Relaxed structures: Ba2SrTi3O9

A uniaxial stress strained Ba2SrTi3O9 along [100]. Positive strain is tensile. Indices refer to the conventional cell of the ordered crystal (Cmmm). On the cubic axes of the simpler crystal in which Sr and Ba aren't told apart, [100] is of the type <110>. The atoms and the rest of the lattice relaxed, so that the only stress is the imposed one.

Ba2SrTi3O9 (Cmmm), -2.4% uniaxial strain along [100], relaxed in r2SCAN (VASP):
{"group": "Cmmm", "cell": {"a": 5.483, "b": 16.911, "c": 3.997}, "sites": [["Ba", "4j", 0, 0.1666, 0.5], ["O", "2d", 0, 0, 0.5], ["O", "4e", 0.25, 0.25, 0], ["O", "4j", 0, 0.3364, 0.5], ["O", "8p", 0.2466, 0.4183, 0], ["Sr", "2c", 0, 0.5, 0.5], ["Ti", "2a", 0, 0, 0], ["Ti", "4i", 0, 0.3349, 0]]}

Ba2SrTi3O9 (Cmmm), -2.4% uniaxial strain along [100], relaxed in PBE (Quantum ESPRESSO):
{"group": "Cmmm", "cell": {"a": 5.509, "b": 16.989, "c": 4.017}, "sites": [["Ba", "4j", 0, 0.1666, 0.5], ["O", "2d", 0, 0, 0.5], ["O", "4e", 0.25, 0.25, 0], ["O", "4j", 0, 0.3363, 0.5], ["O", "8p", 0.2468, 0.4182, 0], ["Sr", "2c", 0, 0.5, 0.5], ["Ti", "2a", 0, 0, 0], ["Ti", "4i", 0, 0.3348, 0]]}

Ba2SrTi3O9 (Cmmm), -1.2% uniaxial strain along [100], relaxed in PBE (Quantum ESPRESSO):
{"group": "Cmmm", "cell": {"a": 5.577, "b": 16.951, "c": 4.002}, "sites": [["Ba", "4j", 0, 0.1667, 0.5], ["O", "2d", 0, 0, 0.5], ["O", "4e", 0.25, 0.25, 0], ["O", "4j", 0, 0.3364, 0.5], ["O", "8p", 0.2467, 0.4183, 0], ["Sr", "2c", 0, 0.5, 0.5], ["Ti", "2a", 0, 0, 0], ["Ti", "4i", 0, 0.335, 0]]}

Ba2SrTi3O9 (Cmmm), +1.2% uniaxial strain along [100], relaxed in PBE (Quantum ESPRESSO):
{"group": "Cmmm", "cell": {"a": 5.713, "b": 16.883, "c": 3.975}, "sites": [["Ba", "4j", 0, 0.167, 0.5], ["O", "2d", 0, 0, 0.5], ["O", "4e", 0.25, 0.25, 0], ["O", "4j", 0, 0.3366, 0.5], ["O", "8p", 0.2466, 0.4183, 0], ["Sr", "2c", 0, 0.5, 0.5], ["Ti", "2a", 0, 0, 0], ["Ti", "4i", 0, 0.3352, 0]]}

Ba2SrTi3O9 (Cmmm), +2.4% uniaxial strain along [100], relaxed in PBE (Quantum ESPRESSO):
{"group": "Cmmm", "cell": {"a": 5.78, "b": 16.855, "c": 3.961}, "sites": [["Ba", "4j", 0, 0.1671, 0.5], ["O", "2d", 0, 0, 0.5], ["O", "4e", 0.25, 0.25, 0], ["O", "4j", 0, 0.3367, 0.5], ["O", "8p", 0.2465, 0.4184, 0], ["Sr", "2c", 0, 0.5, 0.5], ["Ti", "2a", 0, 0, 0], ["Ti", "4i", 0, 0.3354, 0]]}

Ba2SrTi3O9 (Cmmm), +2.4% uniaxial strain along [100], other dimensions held, relaxed in PBE (Quantum ESPRESSO):
{"group": "Cmmm", "cell": {"a": 5.78, "b": 16.915, "c": 3.988}, "sites": [["Ba", "4j", 0, 0.1671, 0.5], ["O", "2d", 0, 0, 0.5], ["O", "4e", 0.25, 0.25, 0], ["O", "4j", 0, 0.3367, 0.5], ["O", "8p", 0.2466, 0.4183, 0], ["Sr", "2c", 0, 0.5, 0.5], ["Ti", "2a", 0, 0, 0], ["Ti", "4i", 0, 0.3354, 0]]}
